Relaxed structures: GeSi2O6

In GeSi2O6, every Ge atom was replaced by Zr or Sn. Each began in the structure of GeSi2O6, and the atoms and the lattice relaxed within its symmetry.

ZrSi2O6 (C222), unstable to distortion according to a learned potential, relaxed in PBE (VASP):
{"group": "C222", "cell": {"a": 5.211, "b": 9.974, "c": 6.042}, "sites": [["O", "4g", 0, 0.2235, 0], ["O", "8l", 0.2055, 0.382, 0.6895], ["Si", "4k", 0.25, 0.25, 0.8447], ["Zr", "2c", 0, 0.5, 0.5]]}

ZrSi2O6 (C222), held on the lattice of GeSi2O6, relaxed in PBE (VASP):
{"group": "C222", "cell": {"a": 5.168, "b": 9.104, "c": 5.698}, "sites": [["O", "4g", 0, 0.2609, 0], ["O", "8l", 0.2404, 0.1052, 0.6788], ["Si", "4k", 0.25, 0.25, 0.8384], ["Zr", "2c", 0, 0.5, 0.5]]}
